VNi12Sb3 (P4/mmm)

The starting structure is a calculated one from the Alexandria database (agm005896845).

Method
We optimised the atoms and lattice with plane-wave r2SCAN in our DFT code, keeping the symmetry. For comparison we relaxed it with PBEsol (our DFT code), the machine-learned potential MACE-MPA-0 and the hybrid HSE06 (our DFT code).

Computing times, on virtual CPUs of a shared AMD EPYC server
Method | k-points | One run
r2SCAN (our DFT code) | 9×9×2 | 93 s on 1 CPU
r2SCAN (VASP) | 9×9×2 | not given
PBEsol (our DFT code) | 9×9×2 | 61 s on 1 CPU
r2SCAN+rVV10 (our DFT code) | 9×9×2 | 51 s on 2 CPUs
HSE06 (our DFT code) | 9×9×2 | 2.5 min on 8 CPUs
MACE-MPA-0 | n/a | under 1 s on 1 CPU
One run is the wall time to compute the 16-atom cell from scratch, at fixed geometry with those k-points, plus any analysis of its bands, orbitals and charges, which differs between methods.

The properties listed below are for a state with no moment on Ni. HSE06 tends to make a metal's bands too wide and its moments too large, so a GGA is often nearer to measurement. The density of states is a broadened average over interpolated bands, and can be 20% or more from the value at the Fermi level itself.

Properties
Formation energy (eV/atom): r2SCAN gives −0.108, PBEsol gives −0.182, MACE-MPA-0 gives −0.151, HSE06 gives −0.132
Bulk modulus (GPa): PBEsol gives 202, MACE-MPA-0 gives 169
Density of states within 0.4 eV of E_F (states/eV per atom): r2SCAN gives 0.82, PBEsol gives 0.86, HSE06 gives 0.50
Shear modulus (GPa): PBEsol gives 77, MACE-MPA-0 gives 72

Stability
At 0 K, PBEsol finds no imaginary vibration at the zone centre.

Structure
data_VNi12Sb3
_symmetry_space_group_name_H-M 'P4/mmm'
_symmetry_Int_Tables_number 123
_cell_length_a 3.658
_cell_length_b 3.658
_cell_length_c 14.543
_cell_angle_alpha 90
_cell_angle_beta 90
_cell_angle_gamma 90
loop_
_atom_site_label
_atom_site_fract_x
_atom_site_fract_y
_atom_site_fract_z
V1 0 0 0
Ni1 0.5 0.5 0
Ni2 0.5 0.5 0.5
Ni3 0.5 0.5 0.2434
Ni4 0 0.5 0.1127
Ni5 0 0.5 0.372
Sb1 0 0 0.5
Sb2 0 0 0.244